Computed properties of ZrNbMn2 (P4/mmm)

This crystal was derived from HfNbMn2 (P4/mmm) by replacing Hf by Zr.

We optimised the atoms and lattice with plane-wave PBEsol in VASP, keeping the symmetry. We then ran r2SCAN (Quantum ESPRESSO) and MGGAC (VASP) on the result. For comparison we relaxed it with the machine-learned potential SevenNet-0.

Computing times, on virtual CPUs of a shared AMD EPYC server
Method | k-points | One run
PBEsol (VASP) | 11×11×6 | not given
r2SCAN (Quantum ESPRESSO) | 11×11×6 | 3.1 min on 12 CPUs
MGGAC (VASP) | 11×11×6 | not given
SevenNet-0 | n/a | under 1 s on 1 CPU
One run is the wall time to compute the 4-atom cell from scratch, at fixed geometry with those k-points, plus any analysis of its bands, orbitals and charges, which differs between methods.

The formation energy's elemental references include antiferromagnetic fcc Mn. The Fermi velocity is from interpolated bands, which at times puts it 10 to 20% too low. MGGAC is a meta-GGA whose exchange comes from a model hole and depends on the kinetic energy density alone. The density of states is a broadened average over interpolated bands, and can be 20% or more from the value at the Fermi level itself. Bulk ZrNbMn2 was computed with parallel spins. At its relaxed geometry under PBEsol, one antiparallel start ends within 15 meV per magnetic atom, so the true order is left open.

Property | Method and value
Formation energy (eV/atom) | PBEsol gives −0.122, SevenNet-0 gives −0.094
Spin moment per atom (μB) | PBEsol gives 0.09, r2SCAN gives 0.79, MGGAC gives 0.11
Volume per atom (Å³) | PBEsol gives 14.66, SevenNet-0 gives 15.24
Density of states at E_F (states/eV per atom) | PBEsol gives 0.82, r2SCAN gives 1.10, MGGAC gives 0.65
Mean Fermi velocity (10⁵ m/s) | PBEsol gives 3.6, r2SCAN gives 4.1, MGGAC gives 4.5

It has no band gap in PBEsol, and the states at the Fermi level are mainly Mn d. With 15×15×8 k-points in place of 11×11×6, PBEsol gives a mean Fermi velocity of 3.9 × 10⁵ m/s.

At 0 K, SevenNet-0 finds almost no stiffness against one strain.

Tetragonal, P4/mmm (No. 123), with a = 3.078 Å, c = 6.190 Å
Mn 2h (1/2, 1/2, 0.264)
Nb 1b (0, 0, 1/2)
Zr 1a (0, 0, 0)